Cu2Ge3Se5 (R-3m)

Cu2Ge3Se5 was built from Sn2Ge3Se5 (R-3m; itself made from GeSe by substitution) by replacing Sn by Cu.

We optimised the atoms and lattice with plane-wave r2SCAN in our DFT code, keeping the symmetry. For comparison we relaxed it with PBEsol (our DFT code) and the machine-learned potential PET-MAD-S 1.6.

Computing times, on virtual CPUs of a shared AMD EPYC server
Method | k-points | One run
r2SCAN (our DFT code) | 10×10×10 | 1.8 min on 2 CPUs
r2SCAN (VASP) | 10×10×10 | not given
PBEsol (our DFT code) | 10×10×10 | 1.8 min on 1 CPU
HSE06 (our DFT code) | 5×5×5 | 46 s on 6 CPUs
PET-MAD-S 1.6 | n/a | under 1 s on 1 CPU
One run is the wall time to compute the 10-atom cell from scratch, at fixed geometry with those k-points, plus any analysis of its bands, orbitals and charges, which differs between methods.

A machine-learned potential finds that this structure, once disturbed, distorts and gains at least 27 meV per atom. The density of states is a broadened average over interpolated bands, and can be 20% or more from the value at the Fermi level itself.

The crystal is trigonal (R-3m). Its primitive cell in extended XYZ format, in Å:
10
Lattice="-3.8019 0 0 1.9009 -3.2925 0 1.9009 1.0975 15.4602" pbc="T T T"
Ge 0 0 9.426
Ge 0 -2.195 6.034
Ge 0 0 0
Se 0 -2.195 11.007
Se 1.901 -1.098 7.73
Se 0 0 4.453
Se 0 -2.195 1.606
Se 0 0 13.854
Cu 1.901 -1.098 12.459
Cu -1.901 -1.098 3.001

Property | Method and value
Formation energy (eV/atom) | r2SCAN gives −0.142, PBEsol gives −0.188, PET-MAD-S 1.6 gives −0.136
Volume per atom (Å³) | r2SCAN gives 19.35, PBEsol gives 18.76, PET-MAD-S 1.6 gives 19.44
Density of states at E_F (states/eV per atom) | r2SCAN gives 0.26, PBEsol gives 0.28

It has no band gap in r2SCAN.

At 0 K, PET-MAD-S 1.6 finds it unstable, with imaginary vibration at the zone centre (down to 87i cm⁻¹).